Triclinic RuPtNi2Si2Ge2 from first principles

RuPtNi2Si2Ge2 was built from RuPtNi2Ge4 (Pm; itself made from NiGe by substitution) by making a 2 + 2 superlattice of Ge and Si (010) planes (on the ordered crystal's own axes).

How was it computed?
The geometry is from PBEsol (420 eV cutoff). Values from the machine-learned potential MACE-MPA-0 follow a separate relaxation.

Computing times, on virtual CPUs of a shared Intel Xeon (Granite Rapids) server
Method | k-points | One run
PBEsol | 7×6×5 | 2.9 min on 6 CPUs
MACE-MPA-0 | n/a | under 1 s on 1 CPU
One run is the wall time to compute the 16-atom cell from scratch, at fixed geometry with those k-points, plus any analysis of its bands, orbitals and charges, which differs between methods.

The density of states is a broadened average over interpolated bands, and can be 20% or more from the value at the Fermi level itself. The properties listed below are for a state with no moment on Ni.

What does the calculation predict?
Method | Formation energy (eV/atom) | Volume per atom (Å³) | Bulk modulus (GPa) | Density of states within 0.4 eV of E_F (states/eV per atom)
PBEsol | −0.523 | 13.75 | n/a | 0.28
MACE-MPA-0 | −0.459 | 14.24 | 153 | n/a

It has no band gap in PBEsol.

What is known of its stability?
At 0 K, MACE-MPA-0 finds no imaginary vibration in a supercell of 32 atoms.

Where are the atoms?
The crystal is triclinic, P1 (No. 1), with a = 5.336 Å, b = 5.991 Å, c = 6.882 Å, α = 89.9°, β = 90.0°, γ = 89.8°. Its sites are Ni (0.506, 0.302, 0.008), (0.506, 0.301, 0.487), (0.998, 0.807, 0.241), (0.999, 0.808, 0.763); Si (0.696, 0.934, 0.002), (0.326, 0.077, 0.248), (0.164, 0.572, 0.001), (0.815, 0.432, 0.249); Ge (0.697, 0.915, 0.502), (0.296, 0.103, 0.749), (0.176, 0.582, 0.503), (0.814, 0.392, 0.748); Ru (0.009, 0.195, 0.028), (0.009, 0.193, 0.468); Pt (0.491, 0.693, 0.233), (0.498, 0.694, 0.771).